Relaxed structures: CdAl2O4

Biaxial strain was applied to CdAl2O4 in the (001) plane. Positive strain is tensile. The atoms and the rest of the lattice relaxed, so that the only stress is the imposed one.

CdAl2O4 (P21/m), relaxed in r2SCAN (VASP):
{"group": "P2_1/m", "cell": {"a": 5.569, "b": 3.716, "c": 7.02, "beta": 99.77}, "sites": [["Al", "2e", 0.1518, 0.25, 0.1153], ["Al", "2e", 0.3503, 0.75, 0.8718], ["Cd", "2e", 0.2353, 0.75, 0.4337], ["O", "2e", 0.0536, 0.75, 0.6974], ["O", "2e", 0.1409, 0.75, 0.0728], ["O", "2e", 0.3606, 0.25, 0.929], ["O", "2e", 0.4339, 0.25, 0.3078]]}

CdAl2O4 (P21/m), relaxed in PBEsol (GPAW):
{"group": "P2_1/m", "cell": {"a": 5.617, "b": 3.753, "c": 6.94, "beta": 95.68}, "sites": [["Al", "2e", 0.1399, 0.25, 0.1171], ["Al", "2e", 0.3608, 0.75, 0.8721], ["Cd", "2e", 0.2442, 0.75, 0.4325], ["O", "2e", 0.0818, 0.75, 0.6991], ["O", "2e", 0.1357, 0.75, 0.075], ["O", "2e", 0.3677, 0.25, 0.9293], ["O", "2e", 0.4086, 0.25, 0.3117]]}

CdAl2O4 (P21/m), -2% biaxial strain in the (001) plane, relaxed in r2SCAN (VASP):
{"group": "P2_1/m", "cell": {"a": 5.456, "b": 3.64, "c": 7.154, "beta": 101.35}, "sites": [["Al", "2e", 0.1577, 0.25, 0.1159], ["Al", "2e", 0.3446, 0.75, 0.8704], ["Cd", "2e", 0.2317, 0.75, 0.434], ["O", "2e", 0.0403, 0.75, 0.6956], ["O", "2e", 0.1435, 0.75, 0.0716], ["O", "2e", 0.3572, 0.25, 0.9286], ["O", "2e", 0.4467, 0.25, 0.3068]]}

CdAl2O4 (P21/m), -2% biaxial strain in the (001) plane, relaxed in PBEsol (GPAW):
{"group": "P2_1/m", "cell": {"a": 5.473, "b": 3.662, "c": 7.129, "beta": 101.1}, "sites": [["Al", "2e", 0.1573, 0.25, 0.1178], ["Al", "2e", 0.3451, 0.75, 0.8688], ["Cd", "2e", 0.2321, 0.75, 0.4336], ["O", "2e", 0.0411, 0.75, 0.6916], ["O", "2e", 0.1435, 0.75, 0.0726], ["O", "2e", 0.3577, 0.25, 0.9276], ["O", "2e", 0.4455, 0.25, 0.3113]]}

CdAl2O4 (P21/m), -1% biaxial strain in the (001) plane, relaxed in r2SCAN (VASP):
{"group": "P2_1/m", "cell": {"a": 5.512, "b": 3.677, "c": 7.107, "beta": 101.45}, "sites": [["Al", "2e", 0.1574, 0.25, 0.1156], ["Al", "2e", 0.3452, 0.75, 0.871], ["Cd", "2e", 0.2317, 0.75, 0.4338], ["O", "2e", 0.0409, 0.75, 0.6958], ["O", "2e", 0.1434, 0.75, 0.072], ["O", "2e", 0.3573, 0.25, 0.9286], ["O", "2e", 0.446, 0.25, 0.3069]]}

CdAl2O4 (P21/m), -1% biaxial strain in the (001) plane, relaxed in PBEsol (GPAW):
{"group": "P2_1/m", "cell": {"a": 5.529, "b": 3.7, "c": 7.072, "beta": 100.94}, "sites": [["Al", "2e", 0.1563, 0.25, 0.1175], ["Al", "2e", 0.3463, 0.75, 0.8694], ["Cd", "2e", 0.2325, 0.75, 0.4334], ["O", "2e", 0.0435, 0.75, 0.6921], ["O", "2e", 0.143, 0.75, 0.0731], ["O", "2e", 0.3583, 0.25, 0.9277], ["O", "2e", 0.4431, 0.25, 0.3116]]}

CdAl2O4 (P21/m), +1% biaxial strain in the (001) plane, relaxed in r2SCAN (VASP):
{"group": "P2_1/m", "cell": {"a": 5.617, "b": 3.751, "c": 6.953, "beta": 97.86}, "sites": [["Al", "2e", 0.1457, 0.25, 0.1151], ["Al", "2e", 0.3557, 0.75, 0.8728], ["Cd", "2e", 0.2398, 0.75, 0.4333], ["O", "2e", 0.0679, 0.75, 0.7], ["O", "2e", 0.1382, 0.75, 0.0737], ["O", "2e", 0.3641, 0.25, 0.9297], ["O", "2e", 0.421, 0.25, 0.3082]]}

CdAl2O4 (P21/m), +1% biaxial strain in the (001) plane, relaxed in PBEsol (GPAW):
{"group": "P2_1/m", "cell": {"a": 5.651, "b": 3.774, "c": 6.913, "beta": 94.78}, "sites": [["Al", "2e", 0.1371, 0.25, 0.1169], ["Al", "2e", 0.3633, 0.75, 0.8728], ["Cd", "2e", 0.2462, 0.75, 0.4318], ["O", "2e", 0.0885, 0.75, 0.7007], ["O", "2e", 0.1344, 0.75, 0.0755], ["O", "2e", 0.3692, 0.25, 0.9296], ["O", "2e", 0.4026, 0.25, 0.3111]]}

CdAl2O4 (P21/m), +2% biaxial strain in the (001) plane, relaxed in r2SCAN (VASP):
{"group": "P2_1/m", "cell": {"a": 5.675, "b": 3.788, "c": 6.903, "beta": 96.79}, "sites": [["Al", "2e", 0.1419, 0.25, 0.115], ["Al", "2e", 0.3591, 0.75, 0.874], ["Cd", "2e", 0.2432, 0.75, 0.433], ["O", "2e", 0.0767, 0.75, 0.7021], ["O", "2e", 0.1367, 0.75, 0.0747], ["O", "2e", 0.366, 0.25, 0.9303], ["O", "2e", 0.4134, 0.25, 0.3081]]}

CdAl2O4 (P21/m), +2% biaxial strain in the (001) plane, relaxed in PBEsol (GPAW):
{"group": "P2_1/m", "cell": {"a": 5.711, "b": 3.812, "c": 6.868, "beta": 93.96}, "sites": [["Al", "2e", 0.1342, 0.25, 0.1168], ["Al", "2e", 0.3656, 0.75, 0.874], ["Cd", "2e", 0.2503, 0.75, 0.4313], ["O", "2e", 0.0954, 0.75, 0.7028], ["O", "2e", 0.1333, 0.75, 0.0767], ["O", "2e", 0.3705, 0.25, 0.9301], ["O", "2e", 0.3973, 0.25, 0.3109]]}

CdAl2O4 (P21/m), +2% biaxial strain in the (001) plane, other dimensions held, relaxed in r2SCAN (VASP) (doubtful: a control may not isolate what it is meant to, or may not be quite as described):
{"group": "P2_1/m", "cell": {"a": 5.679, "b": 3.788, "c": 7.058, "beta": 101.42}, "sites": [["Al", "2e", 0.1558, 0.25, 0.1148], ["Al", "2e", 0.3474, 0.75, 0.8732], ["Cd", "2e", 0.2327, 0.75, 0.4337], ["O", "2e", 0.045, 0.75, 0.6979], ["O", "2e", 0.1423, 0.75, 0.0724], ["O", "2e", 0.3582, 0.25, 0.9305], ["O", "2e", 0.4427, 0.25, 0.3062]]}

CdAl2O4 (P21/m), +2% biaxial strain in the (001) plane, other dimensions held, relaxed in PBEsol (GPAW):
{"group": "P2_1/m", "cell": {"a": 5.697, "b": 3.812, "c": 7.03, "beta": 101.31}, "sites": [["Al", "2e", 0.1557, 0.25, 0.1168], ["Al", "2e", 0.3478, 0.75, 0.8718], ["Cd", "2e", 0.2331, 0.75, 0.4336], ["O", "2e", 0.0458, 0.75, 0.6943], ["O", "2e", 0.1424, 0.75, 0.0738], ["O", "2e", 0.3584, 0.25, 0.9297], ["O", "2e", 0.4422, 0.25, 0.3106]]}
